Relaxed structures: Ba2AlTaO6

One point defect at a time was put into Ba2AlTaO6: O vacancy (next to 1 Al and 1 Ta); Ba vacancy; Ta vacancy. The perfect cell has 40 atoms. Its lattice was held, and the atoms relaxed.

A neutral O vacancy (next to 1 Al and 1 Ta) in Ba2AlTaO6 (P4/mmm), 40-atom cell, spin-polarized, relaxed in PBE:
{"group": "I4mm", "cell": {"a": 8.061, "c": 16.187}, "sites": [["Al", "2a", 0, 0, 0.5041], ["Al", "2a", 0, 0, 0.9883], ["Al", "4b", 0, 0.5, 0.0009], ["Ba", "8c", 0.2486, 0.2486, 0.8868], ["Ba", "8c", 0.2489, 0.2489, 0.1141], ["O", "2a", 0, 0, 0.3787], ["O", "2a", 0, 0, 0.625], ["O", "2a", 0, 0, 0.8719], ["O", "4b", 0, 0.5, 0.1259], ["O", "4b", 0, 0.5, 0.3729], ["O", "8d", 0, 0.2443, 0.0007], ["O", "8d", 0, 0.2461, 0.2482], ["O", "8d", 0, 0.2501, 0.7492], ["O", "8d", 0, 0.252, 0.5003], ["Ta", "2a", 0, 0, 0.2615], ["Ta", "2a", 0, 0, 0.7476], ["Ta", "4b", 0, 0.5, 0.2493]]}

A neutral Ba vacancy in Ba2AlTaO6 (P4/mmm), 40-atom cell, spin-polarized, relaxed in PBE:
{"group": "I4mm", "cell": {"a": 8.061, "c": 16.187}, "sites": [["Al", "8c", 0.2419, 0.2419, 0.2548], ["Ba", "2a", 0, 0, 0.1357], ["Ba", "2a", 0, 0, 0.6369], ["Ba", "2a", 0, 0, 0.8655], ["Ba", "4b", 0, 0.5, 0.133], ["Ba", "4b", 0, 0.5, 0.3663], ["O", "8c", 0.2472, 0.2472, 0.8759], ["O", "8c", 0.2491, 0.2491, 0.1221], ["O", "8d", 0, 0.2497, 0.9988], ["O", "8d", 0, 0.2513, 0.2493], ["O", "8d", 0, 0.2532, 0.7506], ["O", "8d", 0, 0.2546, 0.5011], ["Ta", "8c", 0.2473, 0.2473, 0.4977]]}

A neutral Ta vacancy in Ba2AlTaO6 (P4/mmm), 40-atom cell, spin-polarized, relaxed in PBE:
{"group": "I4/mmm", "cell": {"a": 8.061, "c": 16.187}, "sites": [["Al", "4d", 0, 0.5, 0.25], ["Al", "4e", 0, 0, 0.2642], ["Ba", "16m", 0.2355, 0.2355, 0.1278], ["O", "4e", 0, 0, 0.1528], ["O", "4e", 0, 0, 0.3782], ["O", "8g", 0, 0.5, 0.127], ["O", "8i", 0, 0.2628, 0], ["O", "8j", 0, 0.248, 0.5], ["O", "16n", 0, 0.2532, 0.2568], ["Ta", "2b", 0, 0, 0.5], ["Ta", "4c", 0, 0.5, 0]]}
